Relaxed structures: Hf2GeSiO8

One point defect at a time was put into Hf2GeSiO8: O vacancy (next to 1 Ge); O vacancy (next to 1 Si); Hf vacancy (site 1 of 2). The perfect cell has 36 atoms. Its lattice was held, and the atoms relaxed.

A neutral O vacancy (next to 1 Ge) in Hf2GeSiO8 (I-4m2), 36-atom cell, relaxed in PBEsol (VASP):
35
Lattice="-6.6101 0 0 0 6.6101 0 -3.3051 -3.3051 -9.1468" pbc="T T T"
O -7.818 3.285 -8.73
O -5.402 3.285 -8.73
O -7.851 -0.019 -7.97
O -5.369 -0.019 -7.97
Hf -3.305 0.028 -7.631
Si -6.61 3.292 -7.616
O -3.305 -2.03 -7.313
O -3.305 2.085 -7.315
O -6.61 -2.096 -6.525
O -6.61 2.1 -6.503
Hf -6.61 0.013 -6.165
Ge -3.305 3.335 -6.11
O -4.521 0.084 -5.644
O -2.089 0.084 -5.644
O -4.55 3.341 -4.891
O -2.06 3.341 -4.891
Hf -6.61 3.308 -4.577
Si -3.305 0.104 -4.537
O -6.61 -1.25 -4.25
O -6.61 1.27 -4.247
O -3.305 -1.161 -3.473
O -3.305 1.272 -3.345
Ge -6.61 0.013 -3.054
Hf -3.305 3.388 -3.084
O -5.382 3.295 -2.615
O -1.228 3.295 -2.615
O -5.35 0.021 -1.835
O -1.26 0.021 -1.835
Hf -3.305 -0.165 -1.459
Si -6.61 3.316 -1.521
O -3.305 4.454 -1.206
O -6.61 2.094 -0.431
O -6.61 4.541 -0.435
Ge -3.305 2.888 -0.117
Hf -6.61 0.011 -0.003

A neutral O vacancy (next to 1 Si) in Hf2GeSiO8 (I-4m2), 36-atom cell, relaxed in PBEsol (VASP):
35
Lattice="-6.6101 0 0 0 6.6101 0 -3.3051 -3.3051 -9.1468" pbc="T T T"
Hf -9.836 3.305 -9.118
O -7.742 3.305 -8.753
O -7.866 0 -7.941
O -5.358 0 -7.948
Si -6.389 3.305 -7.707
Hf -3.309 0 -7.627
O -3.293 -2.061 -7.316
O -3.293 2.061 -7.316
O -6.587 -2.097 -6.523
O -6.587 2.097 -6.523
Hf -6.623 0 -6.1
Ge -3.304 3.305 -6.096
O -4.539 0 -5.673
O -2.112 0 -5.689
O -4.551 3.305 -4.886
O -2.063 3.305 -4.884
Si -3.321 0 -4.583
Hf -6.614 3.305 -4.619
O -6.67 -1.25 -4.236
O -6.67 1.25 -4.236
O -3.309 -1.21 -3.472
O -3.309 1.21 -3.472
Ge -6.711 0 -3.02
Hf -3.303 3.305 -3.046
O -5.389 3.305 -2.622
O -1.223 3.305 -2.613
O -5.408 0 -1.853
O -1.29 0 -1.713
Hf -3.368 0 -1.56
Si -6.608 3.305 -1.527
O -3.303 2.048 -1.206
O -3.303 4.562 -1.206
O -6.605 2.088 -0.416
O -6.605 4.522 -0.416
Ge -3.31 3.305 0

A neutral Hf vacancy (site 1 of 2) in Hf2GeSiO8 (I-4m2), 36-atom cell, relaxed in PBEsol (VASP) (doubtful: the cell, or its vacuum, may be too small for this result):
{"group": "I-4m2", "cell": {"a": 6.61, "c": 18.294}, "sites": [["Ge", "2b", 0, 0, 0.5], ["Ge", "4e", 0, 0, 0.1629], ["Hf", "2d", 0, 0.5, 0.75], ["Hf", "4e", 0, 0, 0.33], ["Hf", "4f", 0, 0.5, 0.094], ["O", "8i", 0, 0.1861, 0.4314], ["O", "8i", 0, 0.1905, 0.7695], ["O", "8i", 0, 0.2029, 0.1064], ["O", "8i", 0, 0.3122, 0.3072], ["O", "8i", 0, 0.3128, 0.6482], ["O", "8i", 0, 0.3746, 0.9821], ["Si", "2c", 0, 0.5, 0.25], ["Si", "4f", 0, 0.5, 0.5954]]}
